LuNiPb (P63mc)

This crystal was modelled from LuCuPb (P63mc) by replacing Cu by Ni.

How was it computed?
We optimised the atoms and lattice with plane-wave r2SCAN in VASP, keeping the symmetry. We then ran LDA (VASP) on the result. For comparison we relaxed it with PBEsol (GPAW) and the machine-learned potential PET-OMat-S.

Computing times, on virtual CPUs of a shared Intel Xeon server
Method | k-points | One run
r2SCAN (VASP) | 10×10×5 | not given
r2SCAN (GPAW) | 10×10×5 | 6.2 min on 8 CPUs
PBEsol (GPAW) | 10×10×5 | 2.4 min on 6 CPUs
LDA (VASP) | 10×10×5 | not given
r2SCAN-L (VASP) | 10×10×5 | not given
PET-OMat-S | n/a | under 1 s on 1 CPU
PBEsol+DMFT (w2dynamics) | 12×12×6 | not given
One run is the wall time to compute the 6-atom cell from scratch, at fixed geometry with those k-points, plus any analysis of its bands, orbitals and charges, which differs between methods. DMFT's k-points and times are for primitive cells, which can have fewer atoms, and one run covers its bands and all the iterations of its loop.

The properties listed below are for a state with no moment on Ni. The density of states is a broadened average over interpolated bands, and can be 20% or more from the value at the Fermi level itself.

Where are the atoms?
data_LuNiPb
_symmetry_space_group_name_H-M 'P63mc'
_symmetry_Int_Tables_number 186
_cell_length_a 4.481
_cell_length_b 4.481
_cell_length_c 7.094
_cell_angle_alpha 90
_cell_angle_beta 90
_cell_angle_gamma 120
loop_
_atom_site_label
_atom_site_fract_x
_atom_site_fract_y
_atom_site_fract_z
Ni1 0.3333 0.6667 0.1709
Lu1 0 0 0.4974
Pb1 0.6667 0.3333 0.263

What is known of its stability?
At 0 K, PET-OMat-S finds no imaginary vibration in a supercell of 24 atoms.

What does the calculation predict?
Formation energy (eV/atom): r2SCAN gives −0.424, PBEsol gives −0.401, PET-OMat-S gives −0.370
Volume per atom (Å³): r2SCAN gives 20.56, PBEsol gives 19.86, PET-OMat-S gives 20.90
Bulk modulus (GPa): PET-OMat-S gives 79
Density of states at E_F (states/eV per atom): r2SCAN gives 0.71, PBEsol gives 0.70, LDA gives 0.78

It has no band gap in r2SCAN. Dynamical mean-field theory (PBEsol+DMFT in w2dynamics; U = 8.5 eV and J = 0.93 eV on Ni d; no 4f states) describes the paramagnet at 600 K. Such results depend on U and J. The paramagnet is a Fermi liquid. It has a mass enhancement of 1.3 and no large unscreened d moment.